Cubic LiHfPtTl from first principles

This crystal was built from LiHfPtAl (F-43m) by replacing Al by Tl.

Method
We optimised the atoms and lattice with plane-wave r2SCAN in VASP, keeping the symmetry. For comparison we relaxed it with the hybrid HSE06 (VASP).

Computing times, on virtual CPUs of a shared Intel Xeon server
Method | k-points | One run
r2SCAN (VASP) | 8×8×8 | not given
TASK (GPAW) | 8×8×8 | 43 s on 2 CPUs
r2SCAN+rVV10 (VASP) | 8×8×8 | not given
DD-RSH-CAM (VASP) | 5×5×5 | not given
HSE06 (VASP) | 4×4×4 | not given
One run is the wall time to compute the 4-atom cell from scratch, at fixed geometry with those k-points, plus any analysis of its bands, orbitals and charges, which differs between methods. One run of DD-RSH-CAM (VASP) leaves out the run for its permittivity. Semilocal runs correct the energies, forces and stresses of HSE06 (VASP) for a coarse k-mesh, and a single run's time leaves them out.

Spin-orbit coupling is left out of the gap, though the crystal holds Pt and Tl. A mobility here is the drift mobility that phonons alone allow, with no impurities, defects or alloy disorder; a Hall mobility can be 0.6 to 2 times that. It is from the Boltzmann equation at the r2SCAN geometry, with bands fitted to a separate HSE06 run and spin–orbit coupling added. The phonons and couplings are PBEsol's, as the program for them takes no meta-GGA. The phonons are adjusted to match the speeds of sound and zone-centre vibrations of r2SCAN (VASP), and PBEsol's permittivity is lowered by a rule tuned to measured ones. In tests with r2SCAN the mobility was 0.7 to 1.2 times the highest measured one for the purest crystals (Si, Ge, GaAs and InP). Across 33 crystals this ratio was typically 1.3, as it was with PBEsol, and between 0.8 and 5 in four cases out of five. A change of under about 10% can be numerical. The HSE06 k-mesh is coarse, which can put its gap about 0.05 eV off.

Properties
Band gap (eV): r2SCAN gives 1.11, HSE06 gives 1.29
Formation energy (eV/atom): r2SCAN gives −0.597, HSE06 gives −0.663
Volume per atom (Å³): r2SCAN gives 17.24, HSE06 gives 17.13
Electron mobility at 300 K (mean over directions), in cm²/(V s): r2SCAN gives 35.2

In r2SCAN the gap is indirect; the valence edge is mainly Hf d; the conduction edge is mainly Pt d and Hf d.

Stability
At 0 K, r2SCAN finds no imaginary vibration at the zone centre.

Structure
data_LiHfPtTl
_symmetry_space_group_name_H-M 'F-43m'
_symmetry_Int_Tables_number 216
_cell_length_a 6.509
_cell_length_b 6.509
_cell_length_c 6.509
_cell_angle_alpha 90
_cell_angle_beta 90
_cell_angle_gamma 90
loop_
_atom_site_label
_atom_site_fract_x
_atom_site_fract_y
_atom_site_fract_z
Li1 0 0 0
Tl1 0.25 0.25 0.75
Hf1 0.25 0.25 0.25
Pt1 0 0 0.5